Relaxed structures: TlGaGe2Te2

One point defect at a time was put into TlGaGe2Te2: Ga vacancy; Te vacancy (next to 3 Tl); Ge-on-Tl antisite. The perfect cell has 24 atoms. Its lattice was held, and the atoms relaxed.

A neutral Ga vacancy in TlGaGe2Te2 (R3m), 24-atom cell, relaxed in PBE+D3(BJ) (GPAW):
{"group": "R3m", "cell": {"a": 8.322, "c": 35.373}, "sites": [["Ga", "9b", 0.0101, 0.505, 0.2496], ["Ge", "3a", 0, 0, 0.3], ["Ge", "3a", 0, 0, 0.674], ["Ge", "9b", 0.168, 0.3359, 0.6535], ["Ge", "9b", 0.1741, 0.3482, 0.0028], ["Te", "3a", 0, 0, 0.1217], ["Te", "3a", 0, 0, 0.8848], ["Te", "9b", 0.0051, 0.5026, 0.1285], ["Te", "9b", 0.0322, 0.5161, 0.8928], ["Tl", "3a", 0, 0, 0.7506], ["Tl", "9b", 0.173, 0.3459, 0.0792]]}

A neutral Te vacancy (next to 3 Tl) in TlGaGe2Te2 (R3m), 24-atom cell, relaxed in PBE+D3(BJ) (GPAW):
23
Lattice="-4.161 7.207 0 -8.322 0 0 0 4.8047 11.7908" pbc="T T T"
Ge -6.355 1.249 0.088
Ge -4.265 4.87 0.088
Ge -8.346 4.812 0.191
Ge -2.151 1.236 0.699
Tl -6.024 1.269 2.757
Tl -4.116 4.573 2.757
Tl -8.404 4.846 2.865
Tl -5.448 7.944 3.672
Te -6.286 3.623 4.438
Te -2.113 3.612 4.503
Te -8.351 7.222 4.503
Te -8.387 4.836 7.564
Te -4.23 4.86 7.578
Te -10.491 8.431 7.578
Te -6.303 8.437 7.618
Ga -6.311 3.638 8.785
Ga -2.147 3.658 8.819
Ga -8.407 7.228 8.819
Ga -4.229 7.24 8.866
Ge -8.523 7.199 11.285
Ge -4.151 7.195 11.345
Ge -10.438 10.825 11.251
Ge -6.341 10.98 11.285

A neutral Ge-on-Tl antisite in TlGaGe2Te2 (R3m), 24-atom cell, relaxed in PBE+D3(BJ) (GPAW):
{"group": "R3m", "cell": {"a": 8.322, "c": 35.373}, "sites": [["Ga", "3a", 0, 0, 0.2486], ["Ga", "9b", 0.0067, 0.5034, 0.2502], ["Ge", "3a", 0, 0, 0.3188], ["Ge", "3a", 0, 0, 0.6794], ["Ge", "3a", 0, 0, 0.7534], ["Ge", "9b", 0.0009, 0.5005, 0.6723], ["Ge", "9b", 0.0055, 0.5027, 0.3202], ["Te", "3a", 0, 0, 0.1294], ["Te", "3a", 0, 0, 0.8844], ["Te", "9b", 0.1675, 0.335, 0.2139], ["Te", "9b", 0.1729, 0.3458, 0.4577], ["Tl", "9b", 0.0115, 0.5057, 0.7477]]}
